Relaxed structures: ZnGa2O4

One point defect at a time was put into ZnGa2O4: Zn vacancy; Ga-on-Zn antisite. The perfect cell has 28 atoms. Its lattice was held, and the atoms relaxed.

A neutral Ga-on-Zn antisite in ZnGa2O4 (Fd-3m), 28-atom cell, relaxed in PBEsol (VASP):
{"group": "P-4m2", "cell": {"a": 5.906, "c": 8.352}, "sites": [["Ga", "1a", 0, 0, 0], ["Ga", "4j", 0, 0.2499, 0.6234], ["Ga", "4k", 0.2532, 0.5, 0.8752], ["O", "4j", 0, 0.2267, 0.3859], ["O", "4j", 0, 0.2659, 0.8687], ["O", "4k", 0.2257, 0.5, 0.6391], ["O", "4k", 0.2718, 0.5, 0.1131], ["Zn", "1c", 0.5, 0.5, 0.5], ["Zn", "2g", 0, 0.5, 0.2509]]}
